Th2AlAu3 (P-6m2)

This crystal was built from ThNi2 (P6/mmm) by replacing Ni by Au, then replacing 25% of the Au by Co in an ordered pattern, then replacing Co by Al.

The geometry is from r2SCAN (500 eV cutoff) under symmetry constraints. Values from PBEsol and the machine-learned potential MACE-MPA-0 follow a separate relaxation.

Computing times, on virtual CPUs of a shared Intel Xeon (Granite Rapids) server
Method | k-points | One run
r2SCAN | 9×9×5 | 94 s on 1 CPU
PBEsol | 9×9×5 | 61 s on 1 CPU
r2SCAN+rVV10 | 9×9×5 | 56 s on 1 CPU
MACE-MPA-0 | n/a | under 1 s on 1 CPU
One run is the wall time to compute the 6-atom cell from scratch, at fixed geometry with those k-points, plus any analysis of its bands, orbitals and charges, which differs between methods.

A machine-learned potential finds that this structure, once disturbed, distorts and gains at least 21 meV per atom. The density of states is a broadened average over interpolated bands, and can be 20% or more from the value at the Fermi level itself.

{"space_group": "P-6m2 (No. 187)", "abc_angstrom": [4.723, 4.723, 7.096], "angles": [90, 90, 120], "sites": [["Al", "1c", 0.3333, 0.6667, 0], ["Au", "1d", 0.3333, 0.6667, 0.5], ["Au", "1e", 0.6667, 0.3333, 0], ["Au", "1f", 0.6667, 0.3333, 0.5], ["Th", "2g", 0, 0, 0.2655]]}

Property | r2SCAN | PBEsol | MACE-MPA-0
Formation energy (eV/atom) | −0.694 | −0.662 | −0.662
Volume per atom (Å³) | 22.84 | 21.93 | 23.07
Bulk modulus (GPa) | n/a | n/a | 101
Density of states at E_F (states/eV per atom) | 0.81 | 0.82 | n/a

It has no band gap in r2SCAN.

At 0 K, MACE-MPA-0 finds it unstable, with imaginary vibration at the zone centre (down to 29i cm⁻¹).